Relaxed structures: CaMn4Al8

One point defect at a time was put into CaMn4Al8: Mn vacancy; Al-on-Mn antisite. The perfect cell has 26 atoms. Its lattice was held, and the atoms relaxed.

CaMn4Al8 (I4/mmm), not the ground state, relaxed in PBEsol (doubtful):
{"group": "I4/mmm", "cell": {"a": 8.733, "c": 4.903}, "sites": [["Al", "8i", 0, 0.3389, 0], ["Al", "8j", 0, 0.2213, 0.5], ["Ca", "2a", 0, 0, 0], ["Mn", "8f", 0.25, 0.25, 0.25]]}

A neutral Mn vacancy in CaMn4Al8 (I4/mmm), 26-atom cell, spin-polarized, relaxed in PBEsol (doubtful):
25
Lattice="-4.3663 -4.3663 2.4515 -4.3663 4.3663 -2.4515 4.3663 -4.3663 -7.3545" pbc="T T T"
Al -0.039 -1.972 -7.364
Al -1.984 -0.039 -7.363
Mn 2.183 -2.183 -6.129
Mn -2.164 2.123 -6.095
Al -0.022 -5.771 -4.957
Al -2.382 -4.327 -4.894
Al -4.327 -2.395 -4.893
Al 0.022 -2.961 -4.849
Al -2.962 -0.016 -4.839
Mn -2.183 2.183 -3.677
Mn -2.193 -2.226 -3.56
Ca -4.342 -4.341 -2.466
Al -4.353 1.377 -2.462
Al -1.381 -4.406 -2.423
Al 0.01 -1.921 -2.449
Al -4.38 -1.377 -2.441
Al -1.909 0.007 -2.448
Ca -4.391 4.341 -2.437
Mn -2.183 -2.183 -1.226
Al -5.77 0.016 -0.064
Al -2.458 -4.374 -0.004
Al -4.377 -2.445 -0.003
Al -2.985 0.04 -0.029
Mn -2.173 -2.14 1.109
Mn -6.568 -2.123 1.192

A neutral Al-on-Mn antisite in CaMn4Al8 (I4/mmm), 26-atom cell, not the ground state, relaxed in PBEsol (doubtful):
26
Lattice="-4.3663 -4.3663 2.4515 -4.3663 4.3663 -2.4515 4.3663 -4.3663 -7.3545" pbc="T T T"
Ca -4.355 -4.36 -7.355
Al 0.062 -1.95 -7.427
Al -1.906 0.054 -7.425
Al -2.183 -2.183 -6.129
Mn 2.183 -2.183 -6.129
Mn -2.181 2.165 -6.087
Al -0.079 -5.74 -4.982
Ca -0.012 -0.006 -4.903
Al -2.46 -4.42 -4.833
Al 0.079 -2.992 -4.824
Al -4.428 -2.416 -4.83
Al -3.004 0.069 -4.836
Mn -2.2 -2.209 -3.651
Mn -2.183 2.183 -3.677
Al -4.366 1.394 -2.483
Al -1.407 -4.374 -2.43
Al -0.009 -1.88 -2.445
Al -4.367 -1.394 -2.42
Al -1.917 -0.002 -2.448
Mn -2.183 -2.183 -1.226
Al -5.728 -0.069 -0.067
Al -2.449 -4.364 -0.004
Al -4.358 -2.486 -0.007
Al -2.96 0.008 -0.022
Mn -6.551 -2.165 1.183
Mn -2.167 -2.157 1.199
